Relaxed structures: TaNbCo5Ni

In TaNbCo5Ni, one Co atom in 20 (next to 8 Co and 4 Nb) was replaced by Fe or Cu. All runs used one cell of 32 atoms, in which the atoms and the lattice relaxed.

Fe substituting for Co (next to 8 Co and 4 Nb) in TaNbCo5Ni (P4/mmm), 1 in 20, spin-polarized, relaxed in r2SCAN (doubtful: the cells may be in different spin or electronic states, so their differences needn't come from the stated change):
{"group": "I4/mmm", "cell": {"a": 7.282, "c": 14.365}, "sites": [["Co", "2a", 0, 0, 0], ["Co", "4c", 0, 0.5, 0], ["Co", "16n", 0, 0.2492, 0.1266], ["Co", "16n", 0, 0.2511, 0.3743], ["Fe", "2b", 0, 0, 0.5], ["Nb", "8h", 0.2463, 0.2463, 0], ["Ni", "4d", 0, 0.5, 0.25], ["Ni", "4e", 0, 0, 0.2515], ["Ta", "8f", 0.25, 0.25, 0.25]]}

Fe substituting for Co (next to 8 Co and 4 Nb) in TaNbCo5Ni (P4/mmm), 1 in 20, spin-polarized, relaxed in PBEsol:
{"group": "I4/mmm", "cell": {"a": 7.246, "c": 14.17}, "sites": [["Co", "2a", 0, 0, 0], ["Co", "4c", 0, 0.5, 0], ["Co", "16n", 0, 0.2498, 0.1253], ["Co", "16n", 0, 0.251, 0.3758], ["Fe", "2b", 0, 0, 0.5], ["Nb", "8h", 0.2486, 0.2486, 0], ["Ni", "4d", 0, 0.5, 0.25], ["Ni", "4e", 0, 0, 0.2506], ["Ta", "8f", 0.25, 0.25, 0.25]]}

Cu substituting for Co (next to 8 Co and 4 Nb) in TaNbCo5Ni (P4/mmm), 1 in 20, spin-polarized, relaxed in r2SCAN (doubtful: the cells may be in different spin or electronic states, so their differences needn't come from the stated change):
{"group": "I4/mmm", "cell": {"a": 7.288, "c": 14.329}, "sites": [["Co", "2a", 0, 0, 0], ["Co", "4c", 0, 0.5, 0], ["Co", "16n", 0, 0.2497, 0.1263], ["Co", "16n", 0, 0.2505, 0.3749], ["Cu", "2b", 0, 0, 0.5], ["Nb", "8h", 0.2437, 0.2437, 0], ["Ni", "4d", 0, 0.5, 0.25], ["Ni", "4e", 0, 0, 0.2508], ["Ta", "8f", 0.25, 0.25, 0.25]]}

Cu substituting for Co (next to 8 Co and 4 Nb) in TaNbCo5Ni (P4/mmm), 1 in 20, spin-polarized, relaxed in PBEsol:
{"group": "I4/mmm", "cell": {"a": 7.264, "c": 14.157}, "sites": [["Co", "2a", 0, 0, 0], ["Co", "4c", 0, 0.5, 0], ["Co", "16n", 0, 0.2497, 0.1255], ["Co", "16n", 0, 0.2508, 0.375], ["Cu", "2b", 0, 0, 0.5], ["Nb", "8h", 0.2452, 0.2452, 0], ["Ni", "4d", 0, 0.5, 0.25], ["Ni", "4e", 0, 0, 0.2511], ["Ta", "8f", 0.25, 0.25, 0.25]]}
